Trigonal PbGe4Si from first principles

PbGe4Si was derived from SnGe4Si (P3m1; itself made from Ge by substitution) by replacing Sn by Pb.

Structure relaxed by r2SCAN in the program VASP. Relaxed separately: the machine-learned potential MACE-MPA-0.

Computing times, on virtual CPUs of a shared Intel Xeon server
Method | k-points | One run
r2SCAN (VASP) | 10×10×4 | not given
r2SCAN (GPAW) | 10×10×4 | 3 min on 2 CPUs
MGGAC (VASP) | 10×10×4 | not given
MS2 (VASP) | 10×10×4 | not given
HSE06 (VASP) | 10×10×4 | not given
MACE-MPA-0 | n/a | under 1 s on 1 CPU
One run is the wall time to compute the 6-atom cell from scratch, at fixed geometry with those k-points, plus any analysis of its bands, orbitals and charges, which differs between methods. HSE06 (VASP) takes its exact exchange from every second k-point along each axis.

The density of states is a broadened average over interpolated bands, and can be 20% or more from the value at the Fermi level itself.

The crystal is trigonal (P3m1). Its primitive cell in extended XYZ format, in Å:
6
Lattice="4.1219 0 0 -2.061 3.5697 0 0 0 10.2283" pbc="T T T"
Si 2.061 1.19 3.493
Ge 2.061 1.19 1.11
Ge 0 2.38 4.228
Ge 0 2.38 6.707
Ge 0 0 7.489
Pb 0 0 10.214

At 0 K, MACE-MPA-0 finds no imaginary vibration in a supercell of 24 atoms. In r2SCAN it is unstable against its elements.

Method | Formation energy (eV/atom) | Volume per atom (Å³) | Bulk modulus (GPa) | Density of states at E_F (states/eV per atom)
r2SCAN | 0.160 | 25.08 | n/a | 0.09
MACE-MPA-0 | 0.148 | 25.38 | 58 | n/a

It has no band gap in r2SCAN. It has none in HSE06 either.